Trigonal LaNi12C6 from first principles

The starting structure is that of TbNi12B6 (R-3m), with Tb replaced by La, and B replaced by C.

Method
VASP relaxed the atoms and the lattice in PBE, with PBE PAW potentials (C, Ni_pv, La), a 520 eV cutoff, Gaussian smearing of 0.1 eV and 5×5×5 k-points along the computed cell's own vectors. The spins are collinear and spin–orbit coupling is left out, so no moment has an orbital part. An atom's moment is the part within a sphere round it, so the atoms' moments needn't add up to the cell's.

Computing times, on virtual CPUs of a shared Intel Xeon server
Method | k-points | Work | Runs | Total CPU time
PBE (VASP) | 5×5×5 | 1 cell of 19 atoms, relaxed | 5 | 7.6 h
A total includes any relaxation, mostly from another method's geometry, and further runs for band edges, spin states, other properties or references, whose cells and meshes can differ.

A machine-learned potential finds that the relaxed structure, once disturbed, distorts and gains about 6 meV per atom or more. The PBE formation energy is against the pure elements, each relaxed by the same method, and has no fitted corrections. In a test on known compounds, such values lay typically 0.05 eV per atom from measured enthalpies, and over 0.18 in one case of ten.

Results
Property | Method and value
Net spin moment of the 19-atom cell | PBE gives 0.00 μB
Formation energy | PBE gives 0.113 eV/atom
Volume | PBE gives 10.01 Å³ per atom

In PBE the state given has no atom with a moment of 0.1 μB or more, and no gap or one of under 0.1 eV. Its spins started with sizes of 1.5 μB on Ni. The crystal was first relaxed from a start with parallel spins, and two other patterns of signs were then tried at that geometry. Both ended with much the same moments as the first. An order that wasn't tried may lie lower. The relaxation kept the symmetry of the atoms and their starting spins. Any distortions of under 0.02 Å were then averaged out.

As the formation energy is positive, the crystal is unstable against its elements in this method.

Structure
The crystal is trigonal (R-3m). Its 19-atom cell in extended XYZ format, in Å:
19
Lattice="4.6929 2.7094 2.4922 -4.6929 2.7094 2.4922 0 -5.4189 2.4922" pbc="T T T"
C -1.928 -1.113 4.765
C 0 2.226 4.765
C 1.928 -1.113 4.765
C 1.928 1.113 2.712
C 0 -2.226 2.712
C -1.928 1.113 2.712
Ni 3.48 0 3.738
Ni -1.74 -3.014 3.738
Ni -1.74 3.014 3.738
Ni 1.74 3.014 3.738
Ni 1.74 -3.014 3.738
Ni -3.48 0 3.738
Ni 1.283 0.741 4.701
Ni 0 -1.482 4.701
Ni -1.283 0.741 4.701
Ni -1.283 -0.741 2.776
Ni 0 1.482 2.776
Ni 1.283 -0.741 2.776
La 0 0 0

Spin moments in μB, in the same order of atoms:
PBE: 0.00 0.00 0.00 0.00 0.00 0.00 0.00 0.00 0.00 0.00 0.00 0.00 0.00 0.00 0.00 0.00 0.00 0.00 0.00